Relaxed structures: TaV3Cu2

The Ta and V atoms of TaV3Cu2 were arranged in different patterns on the sites that they share. All patterns used one cell of 12 atoms with 8 of these sites, and the atoms and the lattice relaxed.

TaV3Cu2 (Pm), relaxed in r2SCAN (VASP):
{"group": "Pm", "cell": {"a": 3.978, "b": 3.261, "c": 6.579, "beta": 107.57}, "sites": [["Cu", "1a", 0.0059, 0, 0.0108], ["Cu", "1b", 0.5007, 0.5, 0.0009], ["Ta", "1b", 0.8353, 0.5, 0.6709], ["V", "1a", 0.33, 0, 0.6604], ["V", "1a", 0.6621, 0, 0.3246], ["V", "1b", 0.1659, 0.5, 0.3323]]}

TaV3Cu2 (Pm), relaxed in PBEsol (VASP):
{"group": "Pm", "cell": {"a": 3.964, "b": 3.212, "c": 6.56, "beta": 107.56}, "sites": [["Cu", "1a", 0.0054, 0, 0.011], ["Cu", "1b", 0.5003, 0.5, 0.0007], ["Ta", "1b", 0.8356, 0.5, 0.6711], ["V", "1a", 0.3298, 0, 0.6595], ["V", "1a", 0.6626, 0, 0.3252], ["V", "1b", 0.1663, 0.5, 0.3325]]}

TaV3Cu2 (C2/m), relaxed in PBEsol (VASP):
{"group": "C2/m", "cell": {"a": 7.96, "b": 6.397, "c": 6.561, "beta": 107.55}, "sites": [["Cu", "4h", 0, 0.2257, 0.5], ["Cu", "4i", 0.2455, 0.5, 0.4986], ["Ta", "4i", 0.0796, 0.5, 0.8208], ["V", "4i", 0.0865, 0, 0.8419], ["V", "8j", 0.1662, 0.2463, 0.1675]]}

TaV3Cu2 (P-1), relaxed in PBEsol (VASP):
{"group": "P-1", "cell": {"a": 5.092, "b": 5.115, "c": 6.571, "alpha": 76.42, "beta": 76.51, "gamma": 77.63}, "sites": [["Cu", "2i", 0.0156, 0.238, 0.0031], ["Cu", "2i", 0.482, 0.7601, 0.0055], ["Ta", "2i", 0.1741, 0.4166, 0.3199], ["V", "2i", 0.164, 0.9137, 0.3407], ["V", "2i", 0.332, 0.5828, 0.667], ["V", "2i", 0.3388, 0.08, 0.6648]]}

TaV3Cu2 (P1), relaxed in r2SCAN (VASP):
12
Lattice="1.0436 -5.002 -0.0078 -5.2179 -0.0065 0.0015 -1.5636 1.2396 -6.2492" pbc="T T T"
Cu -5.672 -3.719 -6.158
Cu -3.063 -3.716 -6.159
Cu -3.718 -1.312 -6.14
Cu -1.109 -1.309 -6.14
V -4.72 -2.535 -4.107
V -2.111 -2.532 -4.108
V -5.194 0.006 -4.147
V -2.585 0.009 -4.148
V -3.125 -3.76 -2.073
V -0.516 -3.757 -2.074
Ta -3.652 -1.257 -1.971
Ta -1.043 -1.253 -1.972

TaV3Cu2 (P1), relaxed in PBEsol (VASP):
12
Lattice="1.0596 -4.9504 -0.0074 -5.191 0.0158 0.001 -1.5613 1.2328 -6.2255" pbc="T T T"
Cu -5.623 -3.655 -6.136
Cu -3.027 -3.663 -6.136
Cu -3.698 -1.279 -6.117
Cu -1.103 -1.287 -6.117
V -4.683 -2.488 -4.09
V -2.088 -2.496 -4.09
V -5.17 0.03 -4.127
V -2.574 0.023 -4.128
V -3.094 -3.705 -2.068
V -0.498 -3.713 -2.068
Ta -3.628 -1.227 -1.966
Ta -1.032 -1.235 -1.967
